Relaxed structures: Ca3ZnO

In Ca3ZnO, every Zn atom was replaced by Co, Cd or Hg. Each began in the structure of Ca3ZnO, and the atoms and the lattice relaxed within its symmetry.

Ca3ZnO (Pm-3m), relaxed in optB86b-vdW (VASP):
{"group": "Pm-3m", "cell": {"a": 4.781}, "sites": [["Ca", "3c", 0, 0.5, 0.5], ["O", "1b", 0.5, 0.5, 0.5], ["Zn", "1a", 0, 0, 0]]}

Ca3ZnO (Pm-3m), relaxed in r2SCAN+rVV10 (our DFT code):
{"group": "Pm-3m", "cell": {"a": 4.785}, "sites": [["Ca", "3c", 0, 0.5, 0.5], ["O", "1b", 0.5, 0.5, 0.5], ["Zn", "1a", 0, 0, 0]]}

Ca3ZnO (Pm-3m), relaxed in r2SCAN-L (VASP):
{"group": "Pm-3m", "cell": {"a": 4.791}, "sites": [["Ca", "3c", 0, 0.5, 0.5], ["O", "1b", 0.5, 0.5, 0.5], ["Zn", "1a", 0, 0, 0]]}

Ca3ZnO (Pm-3m), relaxed in LDA (CP2K):
{"group": "Pm-3m", "cell": {"a": 4.723}, "sites": [["Ca", "3c", 0, 0.5, 0.5], ["O", "1b", 0.5, 0.5, 0.5], ["Zn", "1a", 0, 0, 0]]}

Ca3CoO (Pm-3m), spin-polarized, relaxed in PBEsol (our DFT code):
{"group": "Pm-3m", "cell": {"a": 4.667}, "sites": [["Ca", "3c", 0, 0.5, 0.5], ["Co", "1a", 0, 0, 0], ["O", "1b", 0.5, 0.5, 0.5]]}

Ca3CoO (Pm-3m), spin-polarized, relaxed in r2SCAN+rVV10 (our DFT code):
{"group": "Pm-3m", "cell": {"a": 4.744}, "sites": [["Ca", "3c", 0, 0.5, 0.5], ["Co", "1a", 0, 0, 0], ["O", "1b", 0.5, 0.5, 0.5]]}

Ca3CoO (Pm-3m), spin-polarized, relaxed in r2SCAN-L (VASP):
{"group": "Pm-3m", "cell": {"a": 4.747}, "sites": [["Ca", "3c", 0, 0.5, 0.5], ["Co", "1a", 0, 0, 0], ["O", "1b", 0.5, 0.5, 0.5]]}

Ca3CoO (Pm-3m), spin-polarized, relaxed in HSE06 (our DFT code) (doubtful):
{"group": "Pm-3m", "cell": {"a": 4.82}, "sites": [["Ca", "3c", 0, 0.5, 0.5], ["Co", "1a", 0, 0, 0], ["O", "1b", 0.5, 0.5, 0.5]]}

Ca3CdO (Pm-3m), relaxed in r2SCAN (our DFT code):
{"group": "Pm-3m", "cell": {"a": 4.87}, "sites": [["Ca", "3c", 0, 0.5, 0.5], ["Cd", "1a", 0, 0, 0], ["O", "1b", 0.5, 0.5, 0.5]]}

Ca3CdO (Pm-3m), relaxed in PBEsol (our DFT code):
{"group": "Pm-3m", "cell": {"a": 4.827}, "sites": [["Ca", "3c", 0, 0.5, 0.5], ["Cd", "1a", 0, 0, 0], ["O", "1b", 0.5, 0.5, 0.5]]}

Ca3CdO (Pm-3m), relaxed in r2SCAN+rVV10 (our DFT code):
{"group": "Pm-3m", "cell": {"a": 4.849}, "sites": [["Ca", "3c", 0, 0.5, 0.5], ["Cd", "1a", 0, 0, 0], ["O", "1b", 0.5, 0.5, 0.5]]}

Ca3CdO (Pm-3m), relaxed in r2SCAN-L (VASP):
{"group": "Pm-3m", "cell": {"a": 4.863}, "sites": [["Ca", "3c", 0, 0.5, 0.5], ["Cd", "1a", 0, 0, 0], ["O", "1b", 0.5, 0.5, 0.5]]}

Ca3CdO (Pm-3m), relaxed in HSE06 (our DFT code):
{"group": "Pm-3m", "cell": {"a": 4.901}, "sites": [["Ca", "3c", 0, 0.5, 0.5], ["Cd", "1a", 0, 0, 0], ["O", "1b", 0.5, 0.5, 0.5]]}

Ca3HgO (Pm-3m), relaxed in PBEsol (our DFT code):
{"group": "Pm-3m", "cell": {"a": 4.783}, "sites": [["Ca", "3c", 0, 0.5, 0.5], ["Hg", "1a", 0, 0, 0], ["O", "1b", 0.5, 0.5, 0.5]]}

Ca3HgO (Pm-3m), relaxed in optB86b-vdW (VASP):
{"group": "Pm-3m", "cell": {"a": 4.796}, "sites": [["Ca", "3c", 0, 0.5, 0.5], ["Hg", "1a", 0, 0, 0], ["O", "1b", 0.5, 0.5, 0.5]]}

Ca3HgO (Pm-3m), relaxed in r2SCAN+rVV10 (our DFT code):
{"group": "Pm-3m", "cell": {"a": 4.796}, "sites": [["Ca", "3c", 0, 0.5, 0.5], ["Hg", "1a", 0, 0, 0], ["O", "1b", 0.5, 0.5, 0.5]]}

Ca3HgO (Pm-3m), relaxed in r2SCAN-L (VASP):
{"group": "Pm-3m", "cell": {"a": 4.818}, "sites": [["Ca", "3c", 0, 0.5, 0.5], ["Hg", "1a", 0, 0, 0], ["O", "1b", 0.5, 0.5, 0.5]]}

Ca3HgO (Pm-3m), relaxed in HSE06 (our DFT code):
{"group": "Pm-3m", "cell": {"a": 4.852}, "sites": [["Ca", "3c", 0, 0.5, 0.5], ["Hg", "1a", 0, 0, 0], ["O", "1b", 0.5, 0.5, 0.5]]}

Ca3HgO (Pm-3m), relaxed in LDA (CP2K):
{"group": "Pm-3m", "cell": {"a": 4.73}, "sites": [["Ca", "3c", 0, 0.5, 0.5], ["Hg", "1a", 0, 0, 0], ["O", "1b", 0.5, 0.5, 0.5]]}

Ca3HgO (Pm-3m), held on the lattice of Ca3ZnO, relaxed in r2SCAN (our DFT code):
{"group": "Pm-3m", "cell": {"a": 4.803}, "sites": [["Ca", "3c", 0, 0.5, 0.5], ["Hg", "1a", 0, 0, 0], ["O", "1b", 0.5, 0.5, 0.5]]}

Ca3HgO (Pm-3m), held on the lattice of Ca3ZnO, relaxed in PBEsol (our DFT code):
{"group": "Pm-3m", "cell": {"a": 4.765}, "sites": [["Ca", "3c", 0, 0.5, 0.5], ["Hg", "1a", 0, 0, 0], ["O", "1b", 0.5, 0.5, 0.5]]}

Ca3HgO (Pm-3m), held on the lattice of Ca3ZnO, relaxed in r2SCAN+rVV10 (our DFT code):
{"group": "Pm-3m", "cell": {"a": 4.785}, "sites": [["Ca", "3c", 0, 0.5, 0.5], ["Hg", "1a", 0, 0, 0], ["O", "1b", 0.5, 0.5, 0.5]]}

Ca3HgO (Pm-3m), held on the lattice of Ca3ZnO, relaxed in r2SCAN-L (VASP):
{"group": "Pm-3m", "cell": {"a": 4.791}, "sites": [["Ca", "3c", 0, 0.5, 0.5], ["Hg", "1a", 0, 0, 0], ["O", "1b", 0.5, 0.5, 0.5]]}

Ca3HgO (Pm-3m), held on the lattice of Ca3ZnO, relaxed in HSE06 (our DFT code):
{"group": "Pm-3m", "cell": {"a": 4.84}, "sites": [["Ca", "3c", 0, 0.5, 0.5], ["Hg", "1a", 0, 0, 0], ["O", "1b", 0.5, 0.5, 0.5]]}
